Relaxed structures: LaZn5Ga2

Films of LaZn5Ga2 were cut with (010) or (100) faces. Each has the bulk's composition, and bare surfaces. Indices refer to the conventional cell of the ordered crystal (Immm). The in-plane lattice was held at the bulk's, and all atoms relaxed.

LaZn5Ga2 (Immm), relaxed in r2SCAN+D3(BJ)-ATM:
{"group": "Immm", "cell": {"a": 4.079, "b": 7.063, "c": 9.758}, "sites": [["Ga", "4j", 0, 0.5, 0.252], ["La", "2a", 0, 0, 0], ["Zn", "2d", 0, 0.5, 0], ["Zn", "8l", 0, 0.1812, 0.3632]]}

The (010) surface of LaZn5Ga2 (Immm), 14.1 Å film, relaxed in r2SCAN:
32
Lattice="4.0997 0 0 0 9.8 0 0 0 26.1585" pbc="T T F"
Zn 2.05 1.268 6.58
Zn 2.05 8.532 6.58
Ga 0 2.538 7.493
Ga 0 7.262 7.493
Zn 0 0 7.694
La 2.05 4.9 7.895
Zn 2.05 1.363 9.103
Zn 2.05 8.437 9.103
Zn 0 3.45 9.936
Zn 0 6.35 9.936
Zn 2.05 4.9 11.24
Ga 2.05 2.446 11.33
Ga 2.05 7.354 11.33
La 0 0 11.362
Zn 0 3.574 12.561
Zn 0 6.226 12.561
Zn 2.05 1.326 13.597
Zn 2.05 8.474 13.597
Ga 0 2.454 14.828
La 2.05 4.9 14.796
Ga 0 7.346 14.828
Zn 0 0 14.918
Zn 2.05 1.45 16.223
Zn 2.05 8.35 16.223
Zn 0 3.537 17.055
Zn 0 6.263 17.055
La 0 0 18.263
Zn 2.05 4.9 18.465
Ga 2.05 2.362 18.666
Ga 2.05 7.438 18.666
Zn 0 3.632 19.578
Zn 0 6.168 19.578

The (010) surface of LaZn5Ga2 (Immm), 14.1 Å film, relaxed in PBEsol:
32
Lattice="4.0565 0 0 0 9.7349 0 0 0 26.1585" pbc="T T F"
Zn 2.028 1.258 6.605
Zn 2.028 8.477 6.605
Ga 0 2.546 7.507
Ga 0 7.189 7.507
Zn 0 0 7.773
La 2.028 4.867 7.953
Zn 2.028 1.354 9.128
Zn 2.028 8.38 9.128
Zn 0 3.421 9.95
Zn 0 6.314 9.95
Ga 2.028 2.415 11.343
Zn 2.028 4.867 11.252
Ga 2.028 7.32 11.343
La 0 0 11.382
Zn 0 3.553 12.565
Zn 0 6.182 12.565
Zn 2.028 1.315 13.593
Zn 2.028 8.42 13.593
Ga 0 2.453 14.815
La 2.028 4.867 14.776
Ga 0 7.282 14.815
Zn 0 0 14.906
Zn 2.028 1.447 16.208
Zn 2.028 8.288 16.208
Zn 0 3.513 17.031
Zn 0 6.222 17.031
La 0 0 18.206
Zn 2.028 4.867 18.386
Ga 2.028 2.321 18.651
Ga 2.028 7.414 18.651
Zn 0 3.609 19.554
Zn 0 6.125 19.554

The (100) surface of LaZn5Ga2 (Immm), 10.1 Å film, relaxed in r2SCAN:
40
Lattice="9.8 0 0 0 7.0918 0 0 0 21.118" pbc="T T F"
Ga 2.476 0 6.272
Ga 7.324 0 6.272
Zn 4.9 0 6.395
Zn 1.341 2.251 6.482
Zn 8.459 2.251 6.482
La 4.9 3.546 6.507
Zn 1.341 4.84 6.482
Zn 8.459 4.84 6.482
La 0 0 8.453
Zn 3.547 1.271 8.462
Zn 6.253 1.271 8.462
Zn 0 3.546 8.528
Ga 2.499 3.546 8.494
Ga 7.301 3.546 8.494
Zn 3.547 5.82 8.462
Zn 6.253 5.82 8.462
Ga 2.453 0 10.559
Zn 4.9 0 10.559
Ga 7.347 0 10.559
Zn 1.35 2.249 10.559
Zn 8.45 2.249 10.559
La 4.9 3.546 10.559
Zn 1.35 4.843 10.559
Zn 8.45 4.843 10.559
Zn 0 3.546 12.59
Ga 2.499 3.546 12.624
Ga 7.301 3.546 12.624
La 0 0 12.665
Zn 3.547 1.271 12.656
Zn 6.253 1.271 12.656
Zn 3.547 5.82 12.656
Zn 6.253 5.82 12.656
Zn 1.341 2.251 14.636
Zn 8.459 2.251 14.636
La 4.9 3.546 14.611
Zn 1.341 4.84 14.636
Zn 8.459 4.84 14.636
Zn 4.9 0 14.723
Ga 2.476 0 14.846
Ga 7.324 0 14.846

The (100) surface of LaZn5Ga2 (Immm), 10.1 Å film, relaxed in PBEsol:
40
Lattice="9.7349 0 0 0 7.0474 0 0 0 21.118" pbc="T T F"
Ga 2.449 0 6.296
Ga 7.286 0 6.296
Zn 4.867 0 6.421
Zn 1.331 2.237 6.531
Zn 8.404 2.237 6.531
Zn 1.331 4.81 6.531
Zn 8.404 4.81 6.531
La 4.867 3.524 6.556
La 0 0 8.477
Zn 3.528 1.265 8.479
Zn 6.207 1.265 8.479
Ga 2.496 3.524 8.523
Ga 7.239 3.524 8.523
Zn 3.528 5.783 8.479
Zn 6.207 5.783 8.479
Zn 0 3.524 8.556
Ga 2.424 0 10.559
Zn 4.867 0 10.559
Ga 7.311 0 10.559
Zn 1.336 2.23 10.559
Zn 8.399 2.23 10.559
La 4.867 3.524 10.559
Zn 1.336 4.817 10.559
Zn 8.399 4.817 10.559
La 0 0 12.641
Zn 3.528 1.265 12.639
Zn 6.207 1.265 12.639
Zn 0 3.524 12.562
Ga 2.496 3.524 12.595
Ga 7.239 3.524 12.595
Zn 3.528 5.783 12.639
Zn 6.207 5.783 12.639
Zn 1.331 2.237 14.587
Zn 8.404 2.237 14.587
La 4.867 3.524 14.562
Zn 1.331 4.81 14.587
Zn 8.404 4.81 14.587
Zn 4.867 0 14.697
Ga 2.449 0 14.822
Ga 7.286 0 14.822

The (100) surface of LaZn5Ga2 (Immm), 10.1 Å film, relaxed in r2SCAN+D3(BJ)-ATM:
40
Lattice="9.7577 0 0 0 7.0636 0 0 0 21.118" pbc="T T F"
Ga 2.461 0 6.286
Ga 7.297 0 6.286
Zn 4.879 0 6.418
Zn 1.336 2.245 6.495
Zn 8.422 2.245 6.495
La 4.879 3.532 6.511
Zn 1.336 4.819 6.495
Zn 8.422 4.819 6.495
La 0 0 8.465
Zn 3.531 1.268 8.475
Zn 6.226 1.268 8.475
Zn 0 3.532 8.539
Ga 2.49 3.532 8.504
Ga 7.268 3.532 8.504
Zn 3.531 5.796 8.475
Zn 6.226 5.796 8.475
Ga 2.438 0 10.559
Zn 4.879 0 10.559
Ga 7.319 0 10.559
Zn 1.346 2.24 10.559
Zn 8.412 2.24 10.559
La 4.879 3.532 10.559
Zn 1.346 4.824 10.559
Zn 8.412 4.824 10.559
Zn 3.531 1.268 12.643
Zn 6.226 1.268 12.643
Zn 0 3.532 12.579
Ga 2.49 3.532 12.614
Ga 7.268 3.532 12.614
Zn 3.531 5.796 12.643
Zn 6.226 5.796 12.643
La 0 0 12.653
Zn 1.336 2.245 14.623
Zn 8.422 2.245 14.623
La 4.879 3.532 14.607
Zn 1.336 4.819 14.623
Zn 8.422 4.819 14.623
Zn 4.879 0 14.7
Ga 2.461 0 14.832
Ga 7.297 0 14.832
